Relaxed structures: Y2GeSiO7

In Y2GeSiO7, one O atom in 21 (site 1 of 5) was replaced by N or Cl. All runs used one cell of 33 atoms, in which the atoms and the lattice relaxed.

N substituting for O (site 1 of 5) in Y2GeSiO7 (Cm), 1 in 21, spin-polarized, relaxed in PBE (Quantum ESPRESSO):
33
Lattice="-3.4152 0.0072 6.8599 5.6686 -4.6371 3.4447 5.5973 4.5299 3.4186" pbc="T T T"
O 2.003 -0.016 2.614
Y 5.587 -1.775 3.521
O -0.383 -0.028 4.174
O 4.474 0.03 4.245
O 4.848 3.2 4.988
O 4.94 -3.25 5.122
O 2.155 -1.481 5.161
O 2.134 1.439 5.24
O 7.042 1.421 5.188
O 7.08 -1.479 5.276
Ge 8.058 -0.013 5.34
Ge -1.683 -0.04 5.36
Ge 3.122 -0.016 5.358
Y 1.487 -2.792 6.838
Y 6.32 2.745 6.818
Y 1.419 2.819 6.84
Y 6.409 -2.892 6.867
O -0.818 -0.362 6.887
O 8.893 0.068 6.897
O 3.813 -0.164 6.979
Si -0.175 -0.086 8.386
Si 4.655 -0.09 8.398
Si 9.582 -0.068 8.388
O 0.724 1.305 8.417
O 5.616 1.255 8.41
O 5.586 -1.464 8.489
O 0.792 -1.416 8.576
O 2.864 3.07 8.592
N 2.974 -3.17 8.716
O 8.344 -0.078 9.473
O 3.491 -0.044 9.569
Y 2.206 1.747 10.253
O 5.978 -0.026 11.053

Cl substituting for O (site 1 of 5) in Y2GeSiO7 (Cm), 1 in 21, spin-polarized, relaxed in PBE (Quantum ESPRESSO):
33
Lattice="-3.3181 -0.0072 6.8067 5.7245 -4.6543 3.5351 5.7189 4.6375 3.522" pbc="T T T"
O 2.003 0.022 2.579
Y 5.658 1.747 3.507
Y 5.696 -1.735 3.689
O -0.325 -0.108 4.254
O 4.534 0.017 4.332
O 4.983 3.291 5.074
O 5.037 -3.294 5.176
O 2.218 -1.465 5.231
O 7.13 1.429 5.314
O 2.178 1.456 5.258
O 7.178 -1.466 5.457
Ge 3.17 0.004 5.457
Ge 8.159 0.004 5.536
Ge -1.519 -0.215 5.584
Y 1.161 -2.681 6.798
O -0.372 -0.805 6.938
Y 6.511 2.871 6.884
Y 1.638 2.956 6.857
Y 6.425 -2.906 7.033
O 3.997 0.103 7.015
O 9.092 0.131 7.032
Cl 3.431 -2.642 8.154
Si 4.827 0.028 8.44
O 0.906 1.229 8.39
O 5.887 -1.245 8.523
Si 0.032 -0.166 8.466
Si 9.762 0.012 8.541
O 5.716 1.429 8.483
O 3.035 3.105 8.702
O 0.896 -1.522 8.854
O 3.678 0.011 9.634
O 8.514 -0.001 9.596
O 6.152 0.016 11.161
